Crystal record: In4TeS3 (C2/m)

In4TeS3 was built from InS (Pnnm) by replacing 25% of the S by Te in an ordered pattern, then rearranging the Te and S atoms into a pattern of space group Cm.

r2SCAN: meta-GGA DFT (VASP), gave the structure
HSE06: hybrid DFT (VASP), at the r2SCAN geometry
PBEsol: plane-wave DFT (GPAW), relaxed for itself
PET-MAD-S 1.6: machine-learned potential, relaxed for itself

Computing times, on virtual CPUs of a shared Intel Xeon server
Method | k-points | One run
r2SCAN (VASP) | 4×4×2 | not given
r2SCAN (GPAW) | 4×4×2 | 5.5 min on 8 CPUs
PBEsol (GPAW) | 4×4×2 | 2.6 min on 4 CPUs
B3LYP (VASP) | 2×2×1 | not given
HSE06 (VASP) | 2×2×1 | not given
PET-MAD-S 1.6 | n/a | under 1 s on 1 CPU
One run is the wall time to compute the 16-atom cell from scratch, at fixed geometry with those k-points, plus any analysis of its bands, orbitals and charges, which differs between methods.

Spin-orbit coupling is left out of the properties listed below, though the crystal holds Te. The formation energy's elemental references include the S8 molecule.

The crystal is monoclinic, C2/m (No. 12), with a = 9.906 Å, b = 8.171 Å, c = 10.879 Å, β = 91.3°. Its sites are S 8j (0.033, 0.247, 0.3447), 4i (0.287, 0, 0.1638); Te 4i (0.767, 0, 0.1471); In 8j (0.451, 0.234, 0.1218), 4i (0.190, 0, 0.3764), 4i (0.317, 0, 0.6085).

Property | r2SCAN | HSE06 | PBEsol | PET-MAD-S 1.6
Band gap (eV) | 1.37 | 1.71 | 0.37 | n/a
Formation energy (eV/atom) | −0.603 | n/a | −0.451 | −0.617
Volume per atom (Å³) | 27.51 | n/a | 25.20 | 26.97
Bulk modulus (GPa) | n/a | n/a | n/a | 27
Harmonic-mean electron mass (m_e) | 0.371 | n/a | 0.297 | n/a
Harmonic-mean hole mass (m_e) | 0.61 | n/a | 0.35 | n/a

In r2SCAN the gap is indirect; the valence edge is mainly Te p and S p; the conduction edge is mainly In s and S p.

At 0 K, PET-MAD-S 1.6 finds no imaginary vibration in a supercell of 64 atoms.